Relaxed structures: K2CuIrH6

Biaxial strain was applied to K2CuIrH6 in the (0001) plane. Positive strain is tensile. Indices refer to the conventional cell of the ordered crystal (P-3m1). The atoms and the rest of the lattice relaxed, so that the only stress is the imposed one.

K2CuIrH6 (P-3m1), relaxed in PBEsol+SOC (our DFT code):
{"group": "P-3m1", "cell": {"a": 5.65, "c": 4.925}, "sites": [["Cu", "1b", 0, 0, 0.5], ["H", "6i", 0.1377, 0.2754, 0.7929], ["Ir", "1a", 0, 0, 0], ["K", "2d", "1/3", "2/3", 0.2342]]}

K2CuIrH6 (P-3m1), relaxed in vdW-DF-cx (SIESTA):
{"group": "P-3m1", "cell": {"a": 5.653, "c": 4.969}, "sites": [["Cu", "1b", 0, 0, 0.5], ["H", "6i", 0.1402, 0.2803, 0.7987], ["Ir", "1a", 0, 0, 0], ["K", "2d", "1/3", "2/3", 0.2399]]}

K2CuIrH6 (P-3m1), -0.5% biaxial strain in the (0001) plane, relaxed in HSE06 (our DFT code):
{"group": "P-3m1", "cell": {"a": 5.705, "c": 4.993}, "sites": [["Cu", "1b", 0, 0, 0.5], ["H", "6i", 0.1373, 0.2745, 0.8011], ["Ir", "1a", 0, 0, 0], ["K", "2d", "1/3", "2/3", 0.2264]]}

K2CuIrH6 (P-3m1), -0.5% biaxial strain in the (0001) plane, relaxed in PBEsol (VASP):
{"group": "P-3m1", "cell": {"a": 5.622, "c": 4.929}, "sites": [["Cu", "1b", 0, 0, 0.5], ["H", "6i", 0.1386, 0.2771, 0.7928], ["Ir", "1a", 0, 0, 0], ["K", "2d", "1/3", "2/3", 0.2362]]}

K2CuIrH6 (P-3m1), -0.5% biaxial strain in the (0001) plane, relaxed in r2SCAN (our DFT code):
{"group": "P-3m1", "cell": {"a": 5.651, "c": 4.946}, "sites": [["Cu", "1b", 0, 0, 0.5], ["H", "6i", 0.1377, 0.2755, 0.7953], ["Ir", "1a", 0, 0, 0], ["K", "2d", "1/3", "2/3", 0.2387]]}

K2CuIrH6 (P-3m1), -0.5% biaxial strain in the (0001) plane, relaxed in PBEsol+SOC (our DFT code):
{"group": "P-3m1", "cell": {"a": 5.622, "c": 4.925}, "sites": [["Cu", "1b", 0, 0, 0.5], ["H", "6i", 0.1384, 0.2767, 0.793], ["Ir", "1a", 0, 0, 0], ["K", "2d", "1/3", "2/3", 0.2362]]}

K2CuIrH6 (P-3m1), -0.5% biaxial strain in the (0001) plane, relaxed in vdW-DF-cx (SIESTA):
{"group": "P-3m1", "cell": {"a": 5.624, "c": 4.969}, "sites": [["Cu", "1b", 0, 0, 0.5], ["H", "6i", 0.1408, 0.2817, 0.7987], ["Ir", "1a", 0, 0, 0], ["K", "2d", "1/3", "2/3", 0.2415]]}

K2CuIrH6 (P-3m1), +0.5% biaxial strain in the (0001) plane, relaxed in HSE06 (our DFT code):
{"group": "P-3m1", "cell": {"a": 5.762, "c": 4.993}, "sites": [["Cu", "1b", 0, 0, 0.5], ["H", "6i", 0.136, 0.272, 0.8011], ["Ir", "1a", 0, 0, 0], ["K", "2d", "1/3", "2/3", 0.2223]]}

K2CuIrH6 (P-3m1), +0.5% biaxial strain in the (0001) plane, relaxed in PBEsol (VASP):
{"group": "P-3m1", "cell": {"a": 5.678, "c": 4.929}, "sites": [["Cu", "1b", 0, 0, 0.5], ["H", "6i", 0.1372, 0.2744, 0.7927], ["Ir", "1a", 0, 0, 0], ["K", "2d", "1/3", "2/3", 0.2322]]}

K2CuIrH6 (P-3m1), +0.5% biaxial strain in the (0001) plane, relaxed in r2SCAN (our DFT code):
{"group": "P-3m1", "cell": {"a": 5.708, "c": 4.946}, "sites": [["Cu", "1b", 0, 0, 0.5], ["H", "6i", 0.1365, 0.2729, 0.7953], ["Ir", "1a", 0, 0, 0], ["K", "2d", "1/3", "2/3", 0.2349]]}

K2CuIrH6 (P-3m1), +0.5% biaxial strain in the (0001) plane, relaxed in PBEsol+SOC (our DFT code):
{"group": "P-3m1", "cell": {"a": 5.679, "c": 4.925}, "sites": [["Cu", "1b", 0, 0, 0.5], ["H", "6i", 0.137, 0.274, 0.7928], ["Ir", "1a", 0, 0, 0], ["K", "2d", "1/3", "2/3", 0.2322]]}

K2CuIrH6 (P-3m1), +0.5% biaxial strain in the (0001) plane, relaxed in vdW-DF-cx (SIESTA):
{"group": "P-3m1", "cell": {"a": 5.681, "c": 4.969}, "sites": [["Cu", "1b", 0, 0, 0.5], ["H", "6i", 0.1395, 0.279, 0.7986], ["Ir", "1a", 0, 0, 0], ["K", "2d", "1/3", "2/3", 0.2379]]}

K2CuIrH6 (P-3m1), +1% biaxial strain in the (0001) plane, relaxed in HSE06 (our DFT code):
{"group": "P-3m1", "cell": {"a": 5.791, "c": 4.993}, "sites": [["Cu", "1b", 0, 0, 0.5], ["H", "6i", 0.1353, 0.2706, 0.8011], ["Ir", "1a", 0, 0, 0], ["K", "2d", "1/3", "2/3", 0.2202]]}

K2CuIrH6 (P-3m1), +1% biaxial strain in the (0001) plane, relaxed in PBEsol (VASP):
{"group": "P-3m1", "cell": {"a": 5.706, "c": 4.929}, "sites": [["Cu", "1b", 0, 0, 0.5], ["H", "6i", 0.1365, 0.2731, 0.7926], ["Ir", "1a", 0, 0, 0], ["K", "2d", "1/3", "2/3", 0.2303]]}

K2CuIrH6 (P-3m1), +1% biaxial strain in the (0001) plane, relaxed in r2SCAN (our DFT code):
{"group": "P-3m1", "cell": {"a": 5.737, "c": 4.946}, "sites": [["Cu", "1b", 0, 0, 0.5], ["H", "6i", 0.1358, 0.2716, 0.7953], ["Ir", "1a", 0, 0, 0], ["K", "2d", "1/3", "2/3", 0.233]]}

K2CuIrH6 (P-3m1), +1% biaxial strain in the (0001) plane, relaxed in PBEsol+SOC (our DFT code):
{"group": "P-3m1", "cell": {"a": 5.707, "c": 4.925}, "sites": [["Cu", "1b", 0, 0, 0.5], ["H", "6i", 0.1363, 0.2727, 0.7928], ["Ir", "1a", 0, 0, 0], ["K", "2d", "1/3", "2/3", 0.2302]]}

K2CuIrH6 (P-3m1), +1% biaxial strain in the (0001) plane, relaxed in vdW-DF-cx (SIESTA):
{"group": "P-3m1", "cell": {"a": 5.709, "c": 4.969}, "sites": [["Cu", "1b", 0, 0, 0.5], ["H", "6i", 0.1388, 0.2777, 0.7986], ["Ir", "1a", 0, 0, 0], ["K", "2d", "1/3", "2/3", 0.2365]]}

K2CuIrH6 (P-3m1), +1% biaxial strain in the (0001) plane, other dimensions held, relaxed in HSE06 (our DFT code):
{"group": "P-3m1", "cell": {"a": 5.791, "c": 4.994}, "sites": [["Cu", "1b", 0, 0, 0.5], ["H", "6i", 0.1353, 0.2706, 0.8011], ["Ir", "1a", 0, 0, 0], ["K", "2d", "1/3", "2/3", 0.2202]]}

K2CuIrH6 (P-3m1), +1% biaxial strain in the (0001) plane, other dimensions held, relaxed in PBEsol (VASP):
{"group": "P-3m1", "cell": {"a": 5.706, "c": 4.929}, "sites": [["Cu", "1b", 0, 0, 0.5], ["H", "6i", 0.1365, 0.2731, 0.7926], ["Ir", "1a", 0, 0, 0], ["K", "2d", "1/3", "2/3", 0.2302]]}

K2CuIrH6 (P-3m1), +1% biaxial strain in the (0001) plane, other dimensions held, relaxed in r2SCAN (our DFT code):
{"group": "P-3m1", "cell": {"a": 5.737, "c": 4.946}, "sites": [["Cu", "1b", 0, 0, 0.5], ["H", "6i", 0.1358, 0.2716, 0.7953], ["Ir", "1a", 0, 0, 0], ["K", "2d", "1/3", "2/3", 0.233]]}

K2CuIrH6 (P-3m1), +1% biaxial strain in the (0001) plane, other dimensions held, relaxed in PBEsol+SOC (our DFT code):
{"group": "P-3m1", "cell": {"a": 5.707, "c": 4.924}, "sites": [["Cu", "1b", 0, 0, 0.5], ["H", "6i", 0.1363, 0.2727, 0.7927], ["Ir", "1a", 0, 0, 0], ["K", "2d", "1/3", "2/3", 0.2302]]}

K2CuIrH6 (P-3m1), +1% biaxial strain in the (0001) plane, other dimensions held, relaxed in vdW-DF-cx (SIESTA):
{"group": "P-3m1", "cell": {"a": 5.709, "c": 4.969}, "sites": [["Cu", "1b", 0, 0, 0.5], ["H", "6i", 0.1388, 0.2777, 0.7986], ["Ir", "1a", 0, 0, 0], ["K", "2d", "1/3", "2/3", 0.2365]]}
